Li2CuCl3 (P-3m1)

Li2CuCl3 was built from Ag2CuBr3 (P-3m1; itself made from AgBr by substitution) by replacing Ag by Li, then replacing Br by Cl.

Method
PBEsol: plane-wave DFT (VASP), gave the structure
PET-OMat-S: machine-learned potential, relaxed for itself
SCAN: meta-GGA DFT (GPAW), at the PBEsol geometry

Computing times, on virtual CPUs of a shared server
Method | k-points | One run
PBEsol (VASP) | 8×8×3 | not given
SCAN (GPAW) | 8×8×3 | 2 min on 2 CPUs
PET-OMat-S | n/a | under 1 s on 1 CPU
One run is the wall time to compute the 6-atom cell from scratch, at fixed geometry with those k-points, plus any analysis of its bands, orbitals and charges, which differs between methods.

A machine-learned potential finds that this structure, once disturbed, distorts and gains at least 61 meV per atom.

Structure
The crystal is trigonal, P-3m1 (No. 164), with a = 3.592 Å, c = 8.646 Å. Its sites are Cu 1b (0, 0, 1/2); Cl 2d (1/3, 2/3, 0.338), 1a (0, 0, 0); Li 2d (2/3, 1/3, 0.168). Li has 6 Cl at 2.53 to 2.54 Å; Cu has 6 Cl at 2.50 Å.

Properties
Property | Method and value
Band gap (eV) | PBEsol gives 2.35, SCAN gives 2.97
Formation energy (eV/atom) | PBEsol gives −1.329, PET-OMat-S gives −1.417
Volume per atom (Å³) | PBEsol gives 16.10, PET-OMat-S gives 16.91
Mean static permittivity | PBEsol gives 20.9
Harmonic-mean electron mass (m_e) | PBEsol gives 0.415
Harmonic-mean hole mass (m_e) | PBEsol gives 2.48
Mean electronic permittivity | PBEsol gives 3.88
Highest TO phonon at Γ (cm⁻¹) | PBEsol gives 392, PET-OMat-S gives 380

In PBEsol the gap is indirect; the valence edge is mainly Cu d.

Stability
At 0 K, PBEsol finds it unstable against strain.